Relaxed structures: In4Pd6SnPb

Biaxial strain was applied to In4Pd6SnPb in the (100) plane. Positive strain is tensile. Indices refer to the conventional cell of the ordered crystal (C2/m). On the hexagonal axes of the simpler crystal in which Pb and Sn aren't told apart, (100) is of the type {0001}. The atoms and the rest of the lattice relaxed, so that the only stress is the imposed one.

In4Pd6SnPb (C2/m), -0.5% biaxial strain in the (100) plane, relaxed in r2SCAN:
{"group": "C2/m", "cell": {"a": 14.027, "b": 4.623, "c": 8.136, "beta": 124.65}, "sites": [["In", "4i", 0.1706, 0.5, 0.0065], ["In", "4i", 0.1726, 0, 0.503], ["Pb", "2a", 0, 0, 0], ["Pd", "4i", 0.0808, 0, 0.7335], ["Pd", "4i", 0.0834, 0.5, 0.2665], ["Pd", "4i", 0.2379, 0.5, 0.7387], ["Sn", "2d", 0, 0.5, 0.5]]}

In4Pd6SnPb (C2/m), -0.5% biaxial strain in the (100) plane, relaxed in PBEsol:
{"group": "C2/m", "cell": {"a": 13.932, "b": 4.598, "c": 8.067, "beta": 124.7}, "sites": [["In", "4i", 0.1703, 0.5, 0.0066], ["In", "4i", 0.1723, 0, 0.5024], ["Pb", "2a", 0, 0, 0], ["Pd", "4i", 0.0807, 0, 0.7344], ["Pd", "4i", 0.0829, 0.5, 0.2645], ["Pd", "4i", 0.2385, 0.5, 0.7393], ["Sn", "2d", 0, 0.5, 0.5]]}

In4Pd6SnPb (C2/m), +0.5% biaxial strain in the (100) plane, relaxed in r2SCAN:
{"group": "C2/m", "cell": {"a": 13.984, "b": 4.67, "c": 8.218, "beta": 125.34}, "sites": [["In", "4i", 0.1703, 0.5, 0.0054], ["In", "4i", 0.1726, 0, 0.5036], ["Pb", "2a", 0, 0, 0], ["Pd", "4i", 0.0808, 0, 0.7321], ["Pd", "4i", 0.0822, 0.5, 0.2675], ["Pd", "4i", 0.2393, 0.5, 0.7393], ["Sn", "2d", 0, 0.5, 0.5]]}

In4Pd6SnPb (C2/m), +0.5% biaxial strain in the (100) plane, relaxed in PBEsol:
{"group": "C2/m", "cell": {"a": 13.885, "b": 4.645, "c": 8.148, "beta": 125.34}, "sites": [["In", "4i", 0.1701, 0, 0.5056], ["In", "4i", 0.1723, 0.5, 0.0029], ["Pb", "2d", 0, 0.5, 0.5], ["Pd", "4i", 0.0807, 0.5, 0.2331], ["Pd", "4i", 0.0821, 0, 0.7655], ["Pd", "4i", 0.2397, 0, 0.2397], ["Sn", "2a", 0, 0, 0]]}

In4Pd6SnPb (C2/m), +1% biaxial strain in the (100) plane, relaxed in r2SCAN:
{"group": "C2/m", "cell": {"a": 13.966, "b": 4.693, "c": 8.259, "beta": 125.66}, "sites": [["In", "4i", 0.1702, 0.5, 0.0048], ["In", "4i", 0.1726, 0, 0.5039], ["Pb", "2a", 0, 0, 0], ["Pd", "4i", 0.0809, 0, 0.7313], ["Pd", "4i", 0.0818, 0.5, 0.2684], ["Pd", "4i", 0.2399, 0.5, 0.7394], ["Sn", "2d", 0, 0.5, 0.5]]}

In4Pd6SnPb (C2/m), +1% biaxial strain in the (100) plane, relaxed in PBEsol:
{"group": "C2/m", "cell": {"a": 13.866, "b": 4.668, "c": 8.189, "beta": 125.64}, "sites": [["In", "4i", 0.17, 0.5, 0.0053], ["In", "4i", 0.1723, 0, 0.5032], ["Pb", "2a", 0, 0, 0], ["Pd", "4i", 0.0806, 0, 0.7325], ["Pd", "4i", 0.0818, 0.5, 0.2662], ["Pd", "4i", 0.2402, 0.5, 0.7398], ["Sn", "2d", 0, 0.5, 0.5]]}

In4Pd6SnPb (C2/m), +1% biaxial strain in the (100) plane, other dimensions held, relaxed in r2SCAN:
{"group": "C2/m", "cell": {"a": 14.044, "b": 4.693, "c": 8.259, "beta": 125.26}, "sites": [["In", "4i", 0.1705, 0.5, 0.0057], ["In", "4i", 0.1729, 0, 0.5035], ["Pb", "2a", 0, 0, 0], ["Pd", "4i", 0.0808, 0, 0.7307], ["Pd", "4i", 0.0821, 0.5, 0.269], ["Pd", "4i", 0.2383, 0.5, 0.7382], ["Sn", "2d", 0, 0.5, 0.5]]}

In4Pd6SnPb (C2/m), +1% biaxial strain in the (100) plane, other dimensions held, relaxed in PBEsol:
{"group": "C2/m", "cell": {"a": 13.952, "b": 4.668, "c": 8.189, "beta": 125.3}, "sites": [["In", "4i", 0.1702, 0.5, 0.0059], ["In", "4i", 0.1725, 0, 0.5029], ["Pb", "2a", 0, 0, 0], ["Pd", "4i", 0.0806, 0, 0.7319], ["Pd", "4i", 0.082, 0.5, 0.2669], ["Pd", "4i", 0.2388, 0.5, 0.7387], ["Sn", "2d", 0, 0.5, 0.5]]}
